Relaxed structures: In4AlAs5

One point defect at a time was put into In4AlAs5: In vacancy (site 1 of 4); In vacancy (site 2 of 4). The perfect cell has 30 atoms. Its lattice was held, and the atoms relaxed.

In4AlAs5 (Cm), relaxed in r2SCAN (VASP):
{"group": "Cm", "cell": {"a": 7.374, "b": 4.258, "c": 17.573, "beta": 98.04}, "sites": [["Al", "2a", 0.1498, 0.5, 0.9499], ["As", "2a", 0.1029, 0.5, 0.8092], ["As", "2a", 0.2017, 0, 0.6048], ["As", "2a", 0.3, 0.5, 0.4005], ["As", "2a", 0.3991, 0, 0.1962], ["As", "2a", 0.4966, 0.5, 0.9904], ["In", "2a", 0.0481, 0, 0.1432], ["In", "2a", 0.2519, 0, 0.7562], ["In", "2a", 0.3508, 0.5, 0.552], ["In", "2a", 0.4491, 0, 0.3477]]}

A neutral In vacancy (site 1 of 4) in In4AlAs5 (Cm), 30-atom cell, spin-polarized, relaxed in r2SCAN (VASP):
29
Lattice="6.3864 -3.6872 0 6.3864 3.6872 0 -2.1288 1.2291 17.4001" pbc="T T T"
In 4.268 0.001 2.449
In 8.519 -0.01 2.449
In -0.003 0.002 2.458
As 2.137 -1.234 3.394
As 6.392 -1.228 3.413
As 4.26 2.453 3.413
In 2.129 -1.229 6.058
In 6.387 -1.226 6.073
In 4.255 2.456 6.073
As 4.264 -2.462 7.009
As 2.121 1.221 7.013
As 6.39 1.24 7.013
In 4.325 -2.497 9.693
In 2.049 1.186 9.7
In 6.384 1.32 9.7
As 4.256 0.001 10.54
As 8.513 0 10.54
As -0.007 0.004 10.834
In 4.246 -0.004 13.216
In 8.512 0.012 13.216
As 6.39 -1.441 13.966
As 1.929 -1.114 13.967
As 4.443 2.561 13.966
Al 6.388 -1.257 16.428
Al 2.111 -1.219 16.424
Al 4.283 2.47 16.428
As 4.251 -2.454 17.189
As 2.143 1.233 17.182
As 6.39 1.215 17.182

A neutral In vacancy (site 1 of 4) in In4AlAs5 (Cm), 30-atom cell, spin-polarized, relaxed in PBE (VASP) (doubtful):
29
Lattice="6.4667 -3.7335 0 6.4667 3.7335 0 -2.1556 1.2445 17.6092" pbc="T T T"
In -0.006 0.003 2.475
In 4.32 0.003 2.467
In 8.624 -0.009 2.467
As 2.16 -1.247 3.424
As 6.47 -1.243 3.446
As 4.311 2.486 3.446
In 2.158 -1.246 6.123
In 6.467 -1.244 6.138
In 4.311 2.488 6.138
As 4.316 -2.492 7.097
As 2.151 1.237 7.095
As 6.471 1.253 7.095
In 4.406 -2.544 9.819
In 2.06 1.187 9.817
In 6.469 1.356 9.817
As 4.313 0.001 10.674
As 8.623 -0.002 10.674
As 0.001 0 11.017
In 4.308 0.005 13.404
In 8.616 0 13.404
As 6.462 -1.505 14.137
As 1.927 -1.112 14.133
As 4.534 2.624 14.137
Al 6.466 -1.262 16.615
Al 2.14 -1.235 16.612
Al 4.326 2.498 16.615
As 4.302 -2.484 17.387
As 2.163 1.249 17.382
As 6.466 1.236 17.382

A neutral In vacancy (site 2 of 4) in In4AlAs5 (Cm), 30-atom cell, spin-polarized, relaxed in r2SCAN (VASP):
29
Lattice="6.3864 -3.6872 0 6.3864 3.6872 0 -2.1288 1.2291 17.4001" pbc="T T T"
In 0.003 -0.003 2.506
In 4.262 -0.002 2.506
In 8.52 -0.003 2.494
As 6.394 -1.225 3.451
As 8.515 2.45 3.451
As 4.265 2.454 3.454
In 6.389 -1.126 6.13
In 4.346 2.407 6.134
In 8.427 2.405 6.13
As 4.26 -2.457 6.989
As 2.129 1.227 6.989
As 6.388 1.228 7.299
In 4.256 -2.45 9.683
In 2.121 1.226 9.683
As 4.478 0.135 10.42
As 8.297 0.126 10.419
As 6.379 3.429 10.42
In 4.259 0.004 13.045
In 8.508 0.004 13.045
In 6.384 3.684 13.045
As 2.127 -1.227 14.032
As 6.384 -1.228 14.032
As 4.255 2.46 14.036
Al 2.135 -1.225 16.491
Al 6.386 -1.236 16.491
Al 4.251 2.462 16.496
As 4.257 -2.456 17.23
As 2.126 1.228 17.23
As 6.388 1.228 17.214

A neutral In vacancy (site 2 of 4) in In4AlAs5 (Cm), 30-atom cell, spin-polarized, relaxed in PBE (VASP):
29
Lattice="6.4667 -3.7335 0 6.4667 3.7335 0 -2.1556 1.2445 17.6092" pbc="T T T"
In 0.003 -0.002 2.531
In 4.315 -0.002 2.531
In 8.626 -0.002 2.518
As 6.473 -1.24 3.493
As 4.318 2.485 3.494
As 8.622 2.481 3.493
In 6.471 -1.136 6.207
In 4.409 2.433 6.209
In 8.531 2.431 6.207
As 4.315 -2.49 7.081
As 2.158 1.241 7.081
As 6.471 1.242 7.413
In 4.309 -2.484 9.818
In 2.15 1.244 9.818
As 4.554 0.146 10.543
As 8.377 0.142 10.54
As 6.462 3.45 10.543
In 4.309 0.002 13.196
In 8.616 0.004 13.196
In 6.464 3.734 13.196
As 6.463 -1.24 14.198
As 4.309 2.49 14.2
As 8.617 2.49 14.198
Al 6.465 -1.252 16.684
Al 2.161 -1.24 16.684
Al 4.303 2.494 16.688
As 4.31 -2.486 17.431
As 2.153 1.244 17.431
As 6.467 1.244 17.413
